CsAlH4 (Pnma)

CsAlH4 was derived from RbAlH4 (I-4m2; itself a randomly generated crystal) by replacing Rb by Cs, then relaxing it anew from a structure of space group Pnma.

Method
Structure relaxed by PBE in the program GPAW. Also run on that structure: the hybrid HSE06 (VASP). Relaxed separately: the machine-learned potential PET-MAD-S 1.6.

Computing times, on virtual CPUs of a shared server
Method | k-points | One run
PBE (GPAW) | 2×4×3 | 2 min on 2 CPUs
mBJ (VASP) | 2×4×3 | not given
HSE06 (VASP) | 1×2×2 | not given
PET-MAD-S 1.6 | n/a | under 1 s on 1 CPU
One run is the wall time to compute the 24-atom cell from scratch, at fixed geometry with those k-points, plus any analysis of its bands, orbitals and charges, which differs between methods.

Structure
Orthorhombic, Pnma (No. 62), with a = 9.972 Å, b = 6.071 Å, c = 7.948 Å
H 8d (0.078, 0.032, 0.308), 4c (0.182, 1/4, 0.048), 4c (0.412, 1/4, 0.398)
Al 4c (0.061, 1/4, 0.187)
Cs 4c (0.183, 1/4, 0.660)

Properties
Property | Method and value
Band gap (eV) | PBE gives 5.04, HSE06 gives 6.19
Formation energy (eV/atom) | PBE gives −0.226, PET-MAD-S 1.6 gives −0.271
Volume per atom (Å³) | PBE gives 20.05, PET-MAD-S 1.6 gives 19.55
Bulk modulus (GPa) | PET-MAD-S 1.6 gives 9

In PBE the gap is nearly direct; the valence edge is mainly H s and Al p. In VASP, PBE gives a volume per atom of 20.48 Å³.

Experiment
The measured lattice constant b is 6.15949 Å (quoted by Suárez-Alcántara et al., 2019), while PBE gives 6.071 Å. The measured lattice constant c is 7.9182 Å (quoted by Suárez-Alcántara et al., 2019), while PBE gives 7.948 Å. The measured lattice constant a is 9.8847 Å (quoted by Suárez-Alcántara et al., 2019), while PBE gives 9.972 Å. The measured volume per atom is 20.09 Å³ (quoted by Suárez-Alcántara et al., 2019), while PBE gives 20.05 Å³.

Stability
At 0 K, PET-MAD-S 1.6 finds no imaginary vibration in a supercell of 48 atoms.